Relaxed structures: KN3

In KN3, a fraction x of the K atoms was replaced by Na. Every composition used one cell of 12 atoms with 3 of these sites, and the atoms and the lattice relaxed.

KN3 (R-3m), relaxed in PBEsol (our DFT code):
{"group": "R-3m", "cell": {"a": 4.163, "c": 16.13}, "sites": [["K", "3a", 0, 0, 0], ["N", "3b", 0, 0, 0.5], ["N", "6c", 0, 0, 0.4268]]}

KN3 (started in R-3m), relaxed in vdW-DF3-opt2 (Quantum ESPRESSO):
{"group": "C2/m", "cell": {"a": 7.054, "b": 4.072, "c": 5.947, "beta": 113.3}, "sites": [["K", "2a", 0, 0, 0], ["N", "2d", 0, 0.5, 0.5], ["N", "4i", 0.0725, 0.5, 0.7175]]}

K2NaN9 (C2/m), relaxed in vdW-DF3-opt2 (Quantum ESPRESSO):
{"group": "C2/m", "cell": {"a": 6.788, "b": 11.794, "c": 5.925, "beta": 118.68}, "sites": [["K", "4g", 0, 0.3307, 0], ["N", "2d", 0, 0.5, 0.5], ["N", "4h", 0, 0.1493, 0.5], ["N", "4i", 0.0768, 0.5, 0.727], ["N", "8j", 0.0265, 0.1498, 0.7134], ["Na", "2a", 0, 0, 0]]}

K2NaN9 (C2/m), relaxed in r2SCAN (our DFT code):
{"group": "C2/m", "cell": {"a": 6.902, "b": 12.001, "c": 5.725, "beta": 113.68}, "sites": [["K", "4g", 0, 0.3317, 0], ["N", "2d", 0, 0.5, 0.5], ["N", "4h", 0, 0.1479, 0.5], ["N", "4i", 0.1029, 0.5, 0.7209], ["N", "8j", 0.0586, 0.1483, 0.7231], ["Na", "2a", 0, 0, 0]]}

K2NaN9 (C2/m), relaxed in AM05 (SIESTA):
{"group": "C2/m", "cell": {"a": 7.087, "b": 12.308, "c": 5.76, "beta": 114.34}, "sites": [["K", "4g", 0, 0.332, 0], ["N", "2d", 0, 0.5, 0.5], ["N", "4h", 0, 0.1496, 0.5], ["N", "4i", 0.1021, 0.5, 0.7283], ["N", "8j", 0.0616, 0.15, 0.7299], ["Na", "2a", 0, 0, 0]]}

KNa2N9 (C2/m), relaxed in PBEsol (our DFT code):
{"group": "C2/m", "cell": {"a": 6.591, "b": 11.437, "c": 5.578, "beta": 112.7}, "sites": [["K", "2a", 0, 0, 0], ["N", "2d", 0, 0.5, 0.5], ["N", "4h", 0, 0.1843, 0.5], ["N", "4i", 0.0437, 0.5, 0.7259], ["N", "8j", 0.0947, 0.1842, 0.7277], ["Na", "4g", 0, 0.3346, 0]]}

KNa2N9 (C2/m), relaxed in r2SCAN (our DFT code):
{"group": "C2/m", "cell": {"a": 6.524, "b": 11.416, "c": 5.477, "beta": 110.25}, "sites": [["K", "2a", 0, 0, 0], ["N", "2d", 0, 0.5, 0.5], ["N", "4h", 0, 0.1868, 0.5], ["N", "4i", 0.0508, 0.5, 0.7276], ["N", "8j", 0.1063, 0.1868, 0.7223], ["Na", "4g", 0, 0.3343, 0]]}

KNa2N9 (C2/m), relaxed in AM05 (SIESTA):
{"group": "C2/m", "cell": {"a": 6.757, "b": 11.714, "c": 5.639, "beta": 113.74}, "sites": [["K", "2a", 0, 0, 0], ["N", "2d", 0, 0.5, 0.5], ["N", "4h", 0, 0.1843, 0.5], ["N", "4i", 0.042, 0.5, 0.7299], ["N", "8j", 0.0933, 0.1842, 0.7337], ["Na", "4g", 0, 0.3341, 0]]}

NaN3 (C2/m), relaxed in PBEsol (our DFT code):
{"group": "C2/m", "cell": {"a": 6.308, "b": 3.643, "c": 5.496, "beta": 112.44}, "sites": [["N", "2d", 0, 0.5, 0.5], ["N", "4i", 0.0776, 0.5, 0.732], ["Na", "2a", 0, 0, 0]]}
